TmEuPd2Ge4 (Immm)

The starting structure is that of TmLaIr2Ge4 (Immm), with La replaced by Eu, and Ir replaced by Pd.

VASP relaxed the atoms and the lattice in PBE+U, with PBE PAW potentials (Ge_d, Pd, Eu, Tm_3), a 520 eV cutoff, Gaussian smearing of 0.1 eV, U = 6 eV on Eu f and 6×6×6 k-points along the computed cell's own vectors. The spins are collinear and spin–orbit coupling is left out, so no moment has an orbital part. An atom's moment is the part within a sphere round it, so the atoms' moments needn't add up to the cell's. In a test, a search of spin orders like the one below ended with antiparallel spins for three in four known antiferromagnets, and with parallel ones for seven in eight ferromagnets.

Computing times, on virtual CPUs of a shared Intel Xeon server
Method | k-points | Work | Runs | Total CPU time
PBE+U (VASP) | 6×6×6 | 1 cell of 16 atoms, relaxed | 6 | 36 h
A total includes any relaxation, mostly from another method's geometry, and further runs for band edges, spin states, other properties or references, whose cells and meshes can differ.

The 4f electrons of Tm are frozen in the core, as in Tm³⁺, so no computed moment includes theirs. By Hund's rules the free ion has 7 μB, from spin and orbit together, and a crystal's field can lower that. The PBE+U formation energy is against the pure elements, each relaxed by the same method, and has no fitted corrections. In a test on known compounds, such values lay typically 0.05 eV per atom from measured enthalpies, and over 0.18 in one case of ten. It doesn't show whether the crystal is stable against other compounds.

The crystal is orthorhombic (Immm). Its 16-atom cell in extended XYZ format, in Å:
16
Lattice="-4.4397 0 0 0 8.909 0 2.2198 -4.4545 -8.2128" pbc="T T T"
Ge -2.22 3.144 -4.997
Ge 0 1.31 -3.216
Ge 0 -1.31 -3.216
Ge -2.22 5.765 -4.997
Ge -2.22 0 -1.303
Ge -2.22 4.454 -1.277
Ge 0 4.454 -6.91
Ge 0 0 -6.936
Pd 0 -2.228 -5.684
Pd -2.22 6.683 -2.528
Pd 0 2.228 -5.684
Pd -2.22 2.226 -2.528
Eu 0 2.339 0
Eu 0 6.57 0
Tm 0 4.454 -3.312
Tm -2.22 0 -4.901

Spin moments in μB, without the 4f electrons of Tm, in the same order of atoms:
PBE+U: 0.00 0.00 0.00 0.00 0.00 0.00 0.00 0.00 0.00 0.00 0.00 0.00 6.71 −6.71 0.00 0.00

Net spin moment of the 16-atom cell, without the 4f electrons of Tm: PBE+U gives 0.00 μB
Formation energy: PBE+U gives −0.711 eV/atom
Volume: PBE+U gives 20.30 Å³ per atom

In PBE+U the state given has antiparallel spins that cancel, and no gap or one of under 0.1 eV. Its spins started with sizes of 7 μB on Eu. The crystal was first relaxed from a start with parallel spins, and one other pattern of signs was then tried at that geometry. That lay 2 meV per atom of Eu below the first state, so it was relaxed in its turn and is the one given. The first had parallel spins, with a net moment of 14.06 μB for this cell. So small a difference leaves the true order open. The relaxation kept the symmetry of the atoms and their starting spins. Any distortions of under 0.02 Å were then averaged out.